Relaxed structures: WMoO6

Hydrostatic pressure was applied to WMoO6. The atoms and the lattice relaxed at each pressure.

WMoO6 (P4mm), at 1.5 GPa, relaxed in PBE (VASP):
{"group": "P4mm", "cell": {"a": 5.323, "c": 4.02}, "sites": [["Mo", "1b", 0.5, 0.5, 0.9237], ["O", "1a", 0, 0, 0.5091], ["O", "1b", 0.5, 0.5, 0.4967], ["O", "4d", 0.2508, 0.2508, 0.0001], ["W", "1a", 0, 0, 0.07]]}

WMoO6 (P4mm), at 3 GPa, relaxed in PBE (VASP):
{"group": "P4mm", "cell": {"a": 5.313, "c": 3.989}, "sites": [["Mo", "1b", 0.5, 0.5, 0.924], ["O", "1a", 0, 0, 0.5121], ["O", "1b", 0.5, 0.5, 0.4935], ["O", "4d", 0.2509, 0.2509, 0.0003], ["W", "1a", 0, 0, 0.0692]]}

WMoO6 (P4mm), at 4.5 GPa, relaxed in PBE (VASP):
{"group": "P4mm", "cell": {"a": 5.303, "c": 3.963}, "sites": [["Mo", "1b", 0.5, 0.5, 0.9243], ["O", "1a", 0, 0, 0.5147], ["O", "1b", 0.5, 0.5, 0.4908], ["O", "4d", 0.251, 0.251, 0.0004], ["W", "1a", 0, 0, 0.0686]]}
